Computed properties of FeZr2Ga2 (P4/mbm)

FeZr2Ga2 was modelled from FeTi2Ge2 (P4/mbm) by replacing Ge by Ga, then replacing Ti by Zr.

r2SCAN: meta-GGA DFT (VASP), gave the structure
PBEsol: plane-wave DFT (GPAW), relaxed for itself
PET-OMat-S: machine-learned potential, relaxed for itself

Computing times, on virtual CPUs of a shared Intel Xeon server
Method | k-points | One run
r2SCAN (VASP) | 5×5×9 | not given
r2SCAN (GPAW) | 5×5×9 | 4.8 min on 8 CPUs
PBEsol (GPAW) | 5×5×9 | 2.4 min on 4 CPUs
rSCAN (VASP) | 5×5×9 | not given
MS-PBEl (VASP) | 5×5×9 | not given
PET-OMat-S | n/a | under 1 s on 1 CPU
PBEsol+DMFT (w2dynamics) | 10×6×6 | not given
One run is the wall time to compute the 10-atom cell from scratch, at fixed geometry with those k-points, plus any analysis of its bands, orbitals and charges, which differs between methods. DMFT's k-points and times are for primitive cells, which can have fewer atoms, and one run covers its bands and all the iterations of its loop.

r2SCAN tends to overstate a metal's moments. The density of states is a broadened average over interpolated bands, and can be 20% or more from the value at the Fermi level itself. Bulk FeZr2Ga2 was computed with parallel spins. At its relaxed geometry under PBEsol, one antiparallel start ends about 90 meV per magnetic atom higher, and no other order was tried. That test may not hold for r2SCAN, which finds much larger moments.

Property | Method and value
Formation energy (eV/atom) | r2SCAN gives −0.468, PBEsol gives −0.450, PET-OMat-S gives −0.393
Spin moment per atom (μB) | r2SCAN gives 0.33, PBEsol gives 0.23
Volume per atom (Å³) | r2SCAN gives 17.70, PBEsol gives 17.01, PET-OMat-S gives 17.53
Density of states at E_F (states/eV per atom) | r2SCAN gives 0.62, PBEsol gives 0.68

It has no band gap in r2SCAN, and the states at the Fermi level are mainly Fe d and Zr d. Dynamical mean-field theory (PBEsol+DMFT in w2dynamics; U = 6.6 eV and J = 0.82 eV on Fe d) describes the paramagnet at 600 K. Such results depend on U and J. The paramagnet is a metal whose quasiparticles are damped, so its mass enhancement is rough. It has a mass enhancement of 2.6 and unscreened d moments of up to 1.5 μB.

At 0 K, PET-OMat-S finds it unstable against strain.

data_FeZr2Ga2
_symmetry_space_group_name_H-M 'P4/mbm'
_symmetry_Int_Tables_number 127
_cell_length_a 6.656
_cell_length_b 6.656
_cell_length_c 3.995
_cell_angle_alpha 90
_cell_angle_beta 90
_cell_angle_gamma 90
loop_
_atom_site_label
_atom_site_fract_x
_atom_site_fract_y
_atom_site_fract_z
Zr1 0.327 0.173 0
Fe1 0 0 0.5
Ga1 0.1339 0.3661 0.5